Relaxed structures: Sn4S3Se

Sheets with different numbers of (001) layers were taken from layered Sn4S3Se, stacked as in the bulk. Indices refer to the conventional cell of the ordered crystal (Pm). Each sheet stands free in vacuum, and its atoms and in-plane lattice relaxed.

Sn4S3Se (Pm), relaxed in rev-vdW-DF2 (VASP):
{"group": "Pm", "cell": {"a": 4.375, "b": 4.067, "c": 11.417, "beta": 90.12}, "sites": [["S", "1a", 0.5172, 0, 0.8534], ["S", "1b", 0.019, 0.5, 0.6518], ["S", "1b", 0.474, 0.5, 0.1458], ["Se", "1a", 0.9734, 0, 0.3549], ["Sn", "1a", 0.6177, 0, 0.6243], ["Sn", "1a", 0.8705, 0, 0.1137], ["Sn", "1b", 0.1174, 0.5, 0.8796], ["Sn", "1b", 0.4107, 0.5, 0.3766]]}
